Relaxed structures: Cd2Bi

Hydrostatic pressure was applied to Cd2Bi. The atoms and the lattice relaxed at each pressure.

Cd2Bi (P63/mmc), unstable to distortion according to a learned potential, relaxed in PBE:
{"group": "P6_3/mmc", "cell": {"a": 5.497, "c": 6.215}, "sites": [["Bi", "2c", "1/3", "2/3", 0.25], ["Cd", "2a", 0, 0, 0], ["Cd", "2d", "1/3", "2/3", 0.75]]}

Cd2Bi (P63/mmc), at 1.5 GPa, relaxed in PBE:
{"group": "P6_3/mmc", "cell": {"a": 5.426, "c": 6.176}, "sites": [["Bi", "2c", "1/3", "2/3", 0.25], ["Cd", "2a", 0, 0, 0], ["Cd", "2d", "1/3", "2/3", 0.75]]}

Cd2Bi (P63/mmc), at 3 GPa, relaxed in PBE:
{"group": "P6_3/mmc", "cell": {"a": 5.367, "c": 6.139}, "sites": [["Bi", "2c", "1/3", "2/3", 0.25], ["Cd", "2a", 0, 0, 0], ["Cd", "2d", "1/3", "2/3", 0.75]]}

Cd2Bi (P63/mmc), at 6 GPa, relaxed in PBE:
{"group": "P6_3/mmc", "cell": {"a": 5.273, "c": 6.071}, "sites": [["Bi", "2c", "1/3", "2/3", 0.25], ["Cd", "2a", 0, 0, 0], ["Cd", "2d", "1/3", "2/3", 0.75]]}
